Relaxed structures: YTlSeTe

One point defect at a time was put into YTlSeTe: Se vacancy; Se interstitial. The perfect cell has 32 atoms. Its lattice was held, and the atoms relaxed.

A neutral Se vacancy in YTlSeTe (P-6m2), 32-atom cell, relaxed in HSE06:
{"group": "P3m1", "cell": {"a": 8.572, "c": 16.055}, "sites": [["Se", "1a", 0, 0, 0.8537], ["Se", "3d", 0.0009, 0.5005, 0.1417], ["Se", "3d", 0.0027, 0.5014, 0.8555], ["Te", "1b", "1/3", "2/3", 0.348], ["Te", "1b", "1/3", "2/3", 0.6467], ["Te", "3d", 0.3293, 0.1647, 0.3454], ["Te", "3d", 0.3353, 0.1677, 0.6487], ["Tl", "1a", 0, 0, 0.5021], ["Tl", "1b", "1/3", "2/3", 0.9887], ["Tl", "3d", 0.316, 0.158, 0.0127], ["Tl", "3d", 0.5017, 0.0035, 0.5037], ["Y", "1c", "2/3", "1/3", 0.2339], ["Y", "1c", "2/3", "1/3", 0.7656], ["Y", "3d", 0.1669, 0.3338, 0.7629], ["Y", "3d", 0.1706, 0.3412, 0.2366]]}

A neutral Se vacancy in YTlSeTe (P-6m2), 32-atom cell, relaxed in PBEsol:
{"group": "P3m1", "cell": {"a": 8.423, "c": 15.761}, "sites": [["Se", "1a", 0, 0, 0.8567], ["Se", "3d", 0.0015, 0.5007, 0.1393], ["Se", "3d", 0.0016, 0.5008, 0.8593], ["Te", "1b", "1/3", "2/3", 0.3497], ["Te", "1b", "1/3", "2/3", 0.645], ["Te", "3d", 0.3302, 0.1651, 0.3487], ["Te", "3d", 0.3352, 0.1676, 0.6465], ["Tl", "1a", 0, 0, 0.5019], ["Tl", "1b", "1/3", "2/3", 0.9923], ["Tl", "3d", 0.319, 0.1595, 0.01], ["Tl", "3d", 0.5014, 0.0027, 0.5017], ["Y", "1c", "2/3", "1/3", 0.2325], ["Y", "1c", "2/3", "1/3", 0.7661], ["Y", "3d", 0.1671, 0.3341, 0.7638], ["Y", "3d", 0.1698, 0.3396, 0.236]]}

A neutral Se vacancy in YTlSeTe (P-6m2), 32-atom cell, relaxed in r2SCAN:
{"group": "P3m1", "cell": {"a": 8.579, "c": 16.038}, "sites": [["Se", "1a", 0, 0, 0.8546], ["Se", "3d", 0.0012, 0.5006, 0.1406], ["Se", "3d", 0.0024, 0.5012, 0.8567], ["Te", "1b", "1/3", "2/3", 0.3481], ["Te", "1b", "1/3", "2/3", 0.6467], ["Te", "3d", 0.3296, 0.1648, 0.3453], ["Te", "3d", 0.3352, 0.1676, 0.6488], ["Tl", "1a", 0, 0, 0.502], ["Tl", "1b", "1/3", "2/3", 0.9905], ["Tl", "3d", 0.3158, 0.1579, 0.0118], ["Tl", "3d", 0.5019, 0.0038, 0.5034], ["Y", "1c", "2/3", "1/3", 0.2329], ["Y", "1c", "2/3", "1/3", 0.7663], ["Y", "3d", 0.167, 0.3339, 0.7636], ["Y", "3d", 0.1706, 0.3412, 0.2361]]}

A neutral Se interstitial in YTlSeTe (P-6m2), 32-atom cell, relaxed in HSE06:
{"group": "P3m1", "cell": {"a": 8.572, "c": 16.055}, "sites": [["Se", "1a", 0, 0, 0.3063], ["Se", "1c", "2/3", "1/3", 0.1294], ["Se", "1c", "2/3", "1/3", 0.8592], ["Se", "3d", 0.1669, 0.3338, 0.8562], ["Se", "3d", 0.1684, 0.3369, 0.1308], ["Te", "1a", 0, 0, 0.4761], ["Te", "1a", 0, 0, 0.659], ["Te", "3d", 0.5026, 0.0052, 0.3362], ["Te", "3d", 0.5028, 0.0056, 0.6527], ["Tl", "1a", 0, 0, 0.9936], ["Tl", "1c", "2/3", "1/3", 0.4945], ["Tl", "3d", 0.0042, 0.5021, 0.9943], ["Tl", "3d", 0.2049, 0.4099, 0.4956], ["Y", "1b", "1/3", "2/3", 0.2264], ["Y", "1b", "1/3", "2/3", 0.7618], ["Y", "3d", 0.3345, 0.1672, 0.2221], ["Y", "3d", 0.3379, 0.1689, 0.7662]]}

A neutral Se interstitial in YTlSeTe (P-6m2), 32-atom cell, relaxed in PBEsol:
{"group": "P3m1", "cell": {"a": 8.423, "c": 15.761}, "sites": [["Se", "1a", 0, 0, 0.3046], ["Se", "1c", "2/3", "1/3", 0.1255], ["Se", "1c", "2/3", "1/3", 0.8629], ["Se", "3d", 0.1672, 0.3344, 0.8589], ["Se", "3d", 0.169, 0.3381, 0.1283], ["Te", "1a", 0, 0, 0.4759], ["Te", "1a", 0, 0, 0.6599], ["Te", "3d", 0.5034, 0.0068, 0.6508], ["Te", "3d", 0.5035, 0.007, 0.3384], ["Tl", "1a", 0, 0, 0.9941], ["Tl", "1c", "2/3", "1/3", 0.4945], ["Tl", "3d", 0.0058, 0.5029, 0.9941], ["Tl", "3d", 0.2058, 0.4115, 0.4956], ["Y", "1b", "1/3", "2/3", 0.2266], ["Y", "1b", "1/3", "2/3", 0.762], ["Y", "3d", 0.3357, 0.1678, 0.2203], ["Y", "3d", 0.3386, 0.1693, 0.7681]]}

A neutral Se interstitial in YTlSeTe (P-6m2), 32-atom cell, relaxed in r2SCAN:
{"group": "P3m1", "cell": {"a": 8.579, "c": 16.038}, "sites": [["Se", "1a", 0, 0, 0.3057], ["Se", "1c", "2/3", "1/3", 0.1286], ["Se", "1c", "2/3", "1/3", 0.8602], ["Se", "3d", 0.1669, 0.3339, 0.857], ["Se", "3d", 0.1685, 0.3371, 0.1299], ["Te", "1a", 0, 0, 0.4767], ["Te", "1a", 0, 0, 0.6599], ["Te", "3d", 0.5027, 0.0054, 0.3361], ["Te", "3d", 0.5028, 0.0056, 0.6527], ["Tl", "1a", 0, 0, 0.9937], ["Tl", "1c", "2/3", "1/3", 0.4944], ["Tl", "3d", 0.0044, 0.5022, 0.9944], ["Tl", "3d", 0.2052, 0.4105, 0.4953], ["Y", "1b", "1/3", "2/3", 0.2258], ["Y", "1b", "1/3", "2/3", 0.7624], ["Y", "3d", 0.3344, 0.1672, 0.2215], ["Y", "3d", 0.3383, 0.1691, 0.7669]]}
